Relaxed structures: SnSiGe2

One point defect at a time was put into SnSiGe2: Ge-on-Si antisite; Sn-on-Si antisite; Sn vacancy. The perfect cell has 32 atoms. Its lattice was held, and the atoms relaxed.

SnSiGe2 (P-4m2), relaxed in r2SCAN+rVV10:
{"group": "P-4m2", "cell": {"a": 4.102, "c": 11.674}, "sites": [["Ge", "1a", 0, 0, 0], ["Ge", "1d", 0, 0, 0.5], ["Ge", "2f", 0.5, 0.5, 0.2729], ["Si", "2g", 0, 0.5, 0.3856], ["Sn", "2g", 0, 0.5, 0.8644]]}

A neutral Ge-on-Si antisite in SnSiGe2 (P-4m2), 32-atom cell, relaxed in r2SCAN:
32
Lattice="0 8.2344 0 -8.2344 0 0 4.1172 4.1172 11.7197" pbc="T T T"
Ge -6.176 2.063 0.006
Ge -6.176 6.171 0.006
Sn -4.11 2.067 1.583
Sn -0.007 2.067 1.583
Sn -4.11 6.167 1.583
Sn -0.007 6.167 1.583
Ge -4.117 4.117 3.201
Ge 0 4.117 3.201
Ge -4.084 8.234 3.17
Ge -0.034 8.234 3.17
Si -6.176 4.117 4.523
Si -2.059 4.117 4.52
Ge -6.176 8.234 4.52
Si -2.059 8.234 4.518
Ge -2.059 2.061 5.858
Ge 2.059 2.089 5.885
Ge 2.059 6.145 5.885
Ge -2.059 6.174 5.858
Si -4.111 6.17 7.207
Si -0.007 6.17 7.207
Si -4.111 10.299 7.207
Si -0.007 10.299 7.207
Ge -4.109 4.117 8.534
Ge -0.008 4.117 8.534
Ge -4.113 8.234 8.516
Ge -0.004 8.234 8.516
Sn -2.059 4.117 10.147
Sn 2.059 4.117 10.132
Sn -2.059 8.234 10.13
Sn 2.059 8.234 10.112
Ge 2.059 6.185 11.707
Ge 2.059 10.283 11.707

A neutral Ge-on-Si antisite in SnSiGe2 (P-4m2), 32-atom cell, relaxed in PBEsol:
32
Lattice="0 8.2237 0 -8.2237 0 0 4.1118 4.1118 11.6645" pbc="T T T"
Ge -6.168 2.061 0.007
Ge -6.168 6.162 0.007
Sn -4.103 2.066 1.58
Sn -0.009 2.066 1.58
Sn -4.103 6.158 1.58
Sn -0.009 6.158 1.58
Ge -4.111 4.112 3.197
Ge -0.001 4.112 3.197
Ge -4.077 8.224 3.163
Ge -0.035 8.224 3.163
Si -6.168 4.112 4.505
Si -2.056 4.112 4.503
Ge -6.168 8.224 4.501
Si -2.056 8.224 4.502
Ge -2.056 2.058 5.83
Ge -2.056 6.165 5.83
Ge 2.056 2.087 5.861
Ge 2.056 6.137 5.861
Si -4.105 6.161 7.169
Si -0.007 6.161 7.169
Si -4.105 10.286 7.169
Si -0.007 10.286 7.169
Ge -4.103 4.112 8.485
Ge -0.009 4.112 8.485
Ge -4.106 8.224 8.465
Ge -0.005 8.224 8.465
Sn -2.056 4.112 10.097
Sn 2.056 4.112 10.077
Sn -2.056 8.224 10.077
Sn 2.056 8.224 10.055
Ge 2.056 6.179 11.649
Ge 2.056 10.269 11.649

A neutral Ge-on-Si antisite in SnSiGe2 (P-4m2), 32-atom cell, relaxed in r2SCAN+rVV10:
32
Lattice="0 8.203 0 -8.203 0 0 4.1015 4.1015 11.6737" pbc="T T T"
Ge -6.152 2.055 0.006
Ge -6.152 6.148 0.006
Sn -4.094 2.06 1.576
Sn -0.007 2.06 1.576
Sn -4.094 6.143 1.576
Sn -0.007 6.143 1.576
Ge -4.102 4.102 3.189
Ge 0 4.102 3.189
Ge -4.069 8.203 3.158
Ge -0.033 8.203 3.158
Si -6.152 4.102 4.505
Si -2.051 4.102 4.502
Ge -6.152 8.203 4.502
Si -2.051 8.203 4.501
Ge -2.051 2.053 5.835
Ge -2.051 6.15 5.835
Ge 2.051 2.08 5.862
Ge 2.051 6.123 5.862
Si -4.095 6.146 7.178
Si -0.007 6.146 7.178
Si -4.095 10.26 7.178
Si -0.007 10.26 7.178
Ge -4.094 4.102 8.5
Ge -0.008 4.102 8.5
Ge -4.097 8.203 8.482
Ge -0.005 8.203 8.482
Sn -2.051 4.102 10.107
Sn 2.051 4.102 10.092
Sn -2.051 8.203 10.091
Sn 2.051 8.203 10.072
Ge 2.051 6.162 11.661
Ge 2.051 10.244 11.661

A neutral Sn-on-Si antisite in SnSiGe2 (P-4m2), 32-atom cell, relaxed in r2SCAN:
32
Lattice="0 8.2344 0 -8.2344 0 0 4.1172 4.1172 11.7197" pbc="T T T"
Ge -6.176 2.076 0.028
Ge -6.176 6.158 0.028
Sn -4.084 2.096 1.562
Sn -0.033 2.096 1.562
Sn -4.084 6.139 1.562
Sn -0.033 6.139 1.562
Ge -3.98 8.234 3.086
Ge -0.137 8.234 3.086
Ge -4.115 4.117 3.215
Ge -0.002 4.117 3.215
Si -6.176 4.117 4.54
Si -2.059 4.117 4.523
Sn -6.176 8.234 4.498
Si -2.059 8.234 4.514
Ge -2.059 2.067 5.855
Ge -2.059 6.168 5.855
Ge 2.059 2.171 5.958
Ge 2.059 6.063 5.958
Si -4.093 6.148 7.228
Si -0.024 6.148 7.228
Si -4.093 10.32 7.228
Si -0.024 10.32 7.228
Ge -4.099 8.234 8.5
Ge -0.018 8.234 8.5
Ge -4.081 4.117 8.574
Ge -0.036 4.117 8.574
Sn 2.059 4.117 10.132
Sn -2.059 8.234 10.133
Sn 2.059 8.234 10.055
Sn -2.059 4.117 10.203
Ge 2.059 6.215 11.664
Ge 2.059 10.254 11.664

A neutral Sn-on-Si antisite in SnSiGe2 (P-4m2), 32-atom cell, relaxed in PBEsol:
32
Lattice="0 8.2237 0 -8.2237 0 0 4.1118 4.1118 11.6645" pbc="T T T"
Ge -6.168 2.078 0.031
Ge -6.168 6.146 0.031
Sn -4.076 2.098 1.559
Sn -0.036 2.098 1.559
Sn -4.076 6.126 1.559
Sn -0.036 6.126 1.559
Ge -3.973 8.224 3.074
Ge -0.139 8.224 3.074
Ge -4.108 4.112 3.214
Ge -0.003 4.112 3.214
Si -6.168 4.112 4.519
Si -2.056 4.112 4.507
Sn -6.168 8.224 4.482
Si -2.056 8.224 4.504
Ge -2.056 2.067 5.828
Ge -2.056 6.157 5.828
Ge 2.056 2.171 5.935
Ge 2.056 6.052 5.935
Si -4.086 6.137 7.191
Si -0.026 6.137 7.191
Si -4.086 10.31 7.191
Si -0.026 10.31 7.191
Ge -4.09 8.224 8.444
Ge -0.022 8.224 8.444
Ge -4.073 4.112 8.528
Ge -0.039 4.112 8.528
Sn 2.056 8.224 9.992
Sn 2.056 4.112 10.079
Sn -2.056 8.224 10.078
Sn -2.056 4.112 10.158
Ge 2.056 6.211 11.603
Ge 2.056 10.237 11.603

A neutral Sn-on-Si antisite in SnSiGe2 (P-4m2), 32-atom cell, relaxed in r2SCAN+rVV10:
32
Lattice="0 8.203 0 -8.203 0 0 4.1015 4.1015 11.6737" pbc="T T T"
Ge -6.152 2.069 0.029
Ge -6.152 6.134 0.029
Sn -4.067 2.089 1.555
Sn -0.034 2.089 1.555
Sn -4.067 6.114 1.555
Sn -0.034 6.114 1.555
Ge -3.964 8.203 3.072
Ge -0.138 8.203 3.072
Ge -4.1 4.102 3.205
Ge -0.001 4.102 3.205
Si -6.152 4.102 4.522
Si -2.051 4.102 4.505
Sn -6.152 8.203 4.478
Si -2.051 8.203 4.499
Ge -2.051 2.059 5.832
Ge -2.051 6.144 5.832
Ge 2.051 2.163 5.935
Ge 2.051 6.04 5.935
Si -4.077 6.125 7.2
Si -0.025 6.125 7.2
Si -4.077 10.281 7.2
Si -0.025 10.281 7.2
Ge -4.065 4.102 8.541
Ge -0.036 4.102 8.541
Ge -4.081 8.203 8.464
Ge -0.02 8.203 8.464
Sn 2.051 8.203 10.011
Sn 2.051 4.102 10.093
Sn -2.051 8.203 10.094
Sn -2.051 4.102 10.165
Ge 2.051 6.193 11.616
Ge 2.051 10.213 11.616

A neutral Sn vacancy in SnSiGe2 (P-4m2), 32-atom cell, relaxed in r2SCAN:
{"group": "Imm2", "cell": {"a": 8.234, "b": 8.234, "c": 23.439}, "sites": [["Ge", "4c", 0.189, 0.5, 0.4864], ["Ge", "4c", 0.2425, 0, 0.5023], ["Ge", "4c", 0.2468, 0, 0.2535], ["Ge", "4c", 0.2499, 0.5, 0.2495], ["Ge", "4d", 0, 0.2416, 0.8637], ["Ge", "4d", 0, 0.2457, 0.1349], ["Ge", "4d", 0, 0.2517, 0.6377], ["Ge", "4d", 0, 0.2959, 0.3707], ["Si", "2a", 0, 0, 0.1941], ["Si", "2a", 0, 0, 0.6923], ["Si", "2b", 0, 0.5, 0.1906], ["Si", "2b", 0, 0.5, 0.6961], ["Si", "8e", 0.244, 0.2549, 0.3097], ["Sn", "2a", 0, 0, 0.4263], ["Sn", "2a", 0, 0, 0.9408], ["Sn", "2b", 0, 0.5, 0.9333], ["Sn", "8e", 0.2463, 0.2672, 0.5645]]}

A neutral Sn vacancy in SnSiGe2 (P-4m2), 32-atom cell, relaxed in PBEsol:
{"group": "Imm2", "cell": {"a": 8.224, "b": 8.224, "c": 23.329}, "sites": [["Ge", "4c", 0.1773, 0.5, 0.4809], ["Ge", "4c", 0.2414, 0, 0.502], ["Ge", "4c", 0.2457, 0, 0.255], ["Ge", "4c", 0.2491, 0.5, 0.2498], ["Ge", "4d", 0, 0.2402, 0.8635], ["Ge", "4d", 0, 0.2442, 0.1343], ["Ge", "4d", 0, 0.2535, 0.6382], ["Ge", "4d", 0, 0.3027, 0.3741], ["Si", "2a", 0, 0, 0.1947], ["Si", "2a", 0, 0, 0.6926], ["Si", "2b", 0, 0.5, 0.1899], ["Si", "2b", 0, 0.5, 0.6978], ["Si", "8e", 0.2415, 0.2561, 0.3109], ["Sn", "2a", 0, 0, 0.425], ["Sn", "2a", 0, 0, 0.9411], ["Sn", "2b", 0, 0.5, 0.9327], ["Sn", "8e", 0.2446, 0.2727, 0.5637]]}

A neutral Sn vacancy in SnSiGe2 (P-4m2), 32-atom cell, relaxed in r2SCAN+rVV10:
{"group": "Imm2", "cell": {"a": 8.203, "b": 8.203, "c": 23.347}, "sites": [["Ge", "4c", 0.1861, 0.5, 0.4852], ["Ge", "4c", 0.2417, 0, 0.5023], ["Ge", "4c", 0.2465, 0, 0.254], ["Ge", "4c", 0.2497, 0.5, 0.2494], ["Ge", "4d", 0, 0.2409, 0.8636], ["Ge", "4d", 0, 0.2451, 0.1346], ["Ge", "4d", 0, 0.2522, 0.6377], ["Ge", "4d", 0, 0.2994, 0.3718], ["Si", "2a", 0, 0, 0.1942], ["Si", "2a", 0, 0, 0.6922], ["Si", "2b", 0, 0.5, 0.1902], ["Si", "2b", 0, 0.5, 0.6965], ["Si", "8e", 0.2431, 0.2555, 0.3101], ["Sn", "2a", 0, 0, 0.4257], ["Sn", "2a", 0, 0, 0.9414], ["Sn", "2b", 0, 0.5, 0.9335], ["Sn", "8e", 0.2459, 0.2683, 0.5642]]}
